Relaxed structures: Fe

Films of Fe with (001) faces were cut to different thicknesses. Each has the bulk's composition, and bare surfaces. The in-plane lattice was held at the bulk's, and all atoms relaxed.

The (001) surface of Fe (Fm-3m), 5.1 Å film, relaxed in PBEsol (GPAW) (doubtful):
3
Lattice="2.4192 0 0 0 2.4192 0 0 0 16.4195" pbc="T T F"
Fe 1.21 1.21 6.552
Fe 0 0 8.21
Fe 1.21 1.21 9.868

The (001) surface of Fe (Fm-3m), 10.3 Å film, relaxed in PBEsol (GPAW) (doubtful):
6
Lattice="2.4192 0 0 0 2.4192 0 0 0 21.5487" pbc="T T F"
Fe 1.21 1.21 6.582
Fe 0 0 8.164
Fe 1.21 1.21 9.963
Fe 0 0 11.585
Fe 1.21 1.21 13.385
Fe 0 0 14.967

The (001) surface of Fe (Fm-3m), 15.4 Å film, relaxed in PBEsol (GPAW) (doubtful):
9
Lattice="2.4192 0 0 0 2.4192 0 0 0 26.6779" pbc="T T F"
Fe 1.21 1.21 6.574
Fe 0 0 8.171
Fe 1.21 1.21 9.939
Fe 0 0 11.618
Fe 1.21 1.21 13.339
Fe 0 0 15.06
Fe 1.21 1.21 16.739
Fe 0 0 18.507
Fe 1.21 1.21 20.104

The (001) surface of Fe (Fm-3m), 20.5 Å film, relaxed in PBEsol (GPAW) (doubtful):
12
Lattice="2.4192 0 0 0 2.4192 0 0 0 31.807" pbc="T T F"
Fe 1.21 1.21 6.571
Fe 0 0 8.171
Fe 1.21 1.21 9.942
Fe 0 0 11.612
Fe 1.21 1.21 13.347
Fe 0 0 15.042
Fe 1.21 1.21 16.765
Fe 0 0 18.46
Fe 1.21 1.21 20.195
Fe 0 0 21.865
Fe 1.21 1.21 23.636
Fe 0 0 25.236
